Relaxed structures: GaAlAs2

Biaxial strain was applied to GaAlAs2 in the (0001) plane. Positive strain is tensile. Indices refer to the conventional cell of the ordered crystal (R3m). On the cubic axes of the simpler crystal in which Al and Ga aren't told apart, (0001) is of the type {111}. The atoms and the rest of the lattice relaxed, so that the only stress is the imposed one.

GaAlAs2 (R3m), -1% biaxial strain in the (0001) plane, relaxed in PBE (VASP):
{"group": "R3m", "cell": {"a": 4.019, "c": 19.971}, "sites": [["Al", "3a", 0, 0, 0.0001], ["As", "3a", 0, 0, 0.1244], ["As", "3a", 0, 0, 0.6251], ["Ga", "3a", 0, 0, 0.5005]]}

GaAlAs2 (R3m), +1% biaxial strain in the (0001) plane, relaxed in PBE (VASP):
{"group": "R3m", "cell": {"a": 4.101, "c": 19.791}, "sites": [["Al", "3a", 0, 0, 0.0006], ["As", "3a", 0, 0, 0.3741], ["As", "3a", 0, 0, 0.8751], ["Ga", "3a", 0, 0, 0.5002]]}

GaAlAs2 (R3m), +2% biaxial strain in the (0001) plane, relaxed in PBE (VASP):
{"group": "R3m", "cell": {"a": 4.141, "c": 19.707}, "sites": [["Al", "3a", 0, 0, 0.9991], ["As", "3a", 0, 0, 0.1251], ["As", "3a", 0, 0, 0.6262], ["Ga", "3a", 0, 0, 0.4996]]}

GaAlAs2 (R3m), +2% biaxial strain in the (0001) plane, other dimensions held, relaxed in PBE (VASP):
{"group": "R3m", "cell": {"a": 4.141, "c": 19.875}, "sites": [["Al", "3a", 0, 0, 0.9993], ["As", "3a", 0, 0, 0.125], ["As", "3a", 0, 0, 0.626], ["Ga", "3a", 0, 0, 0.4997]]}
